Triclinic Na3LiZn2Ge2Se8 from first principles

This crystal was derived from Li2ZnGeSe4 (Pc) by replacing 75% of the Li by Na in an ordered pattern.

We optimised the atoms and lattice with plane-wave PBEsol. We then ran the hybrid HSE06 on the result. For comparison we relaxed it with r2SCAN.

Computing times, on virtual CPUs of a shared AMD EPYC server
Method | k-points | One run
PBEsol | 5×4×3 | 3.1 min on 1 CPU
r2SCAN | 5×4×3 | 65 s on 2 CPUs
HSE06 | 3×2×2 | 69 s on 2 CPUs
One run is the wall time to compute the 16-atom cell from scratch, at fixed geometry with those k-points, plus any analysis of its bands, orbitals and charges, which differs between methods.

The crystal is triclinic (P1). Its primitive cell in extended XYZ format, in Å:
16
Lattice="6.6402 0.0124 -0.011 0.013 6.8959 -0.0115 -6.6469 -0.0261 9.1086" pbc="T T T"
Na -0.013 1.064 0.089
Na 3.319 2.239 2.257
Na 0.019 4.745 6.588
Li -3.241 5.799 4.582
Zn -3.176 2.131 6.8
Zn 0.18 4.812 2.271
Ge 0.127 1.256 4.528
Ge -3.147 5.602 9.045
Se 2.496 1.266 4.745
Se 5.824 5.216 0.091
Se -0.743 2.023 6.567
Se 2.593 4.984 2.047
Se -3.756 0.992 8.864
Se -0.705 5.958 4.193
Se -0.469 2.455 2.583
Se -3.807 4.51 7.022

Na has 4 Se at 2.78 to 2.92 Å; Li has 4 Se at 2.52 to 2.82 Å; Zn has 4 Se at 2.41 to 2.47 Å.

Property | PBEsol | HSE06 | r2SCAN
Band gap (eV) | 1.68 | 2.70 | 2.20
Formation energy (eV/atom) | −0.693 | n/a | −0.860
Volume per atom (Å³) | 26.04 | n/a | 26.42
Mean static permittivity | 9.3 | n/a | n/a
Bulk modulus (GPa) | 29 | n/a | 32
Harmonic-mean electron mass (m_e) | 0.270 | n/a | 0.342
Harmonic-mean hole mass (m_e) | 0.63 | n/a | n/a

In PBEsol the gap is direct; the valence edge is mainly Se p.

At 0 K, PBEsol finds no imaginary vibration at the zone centre.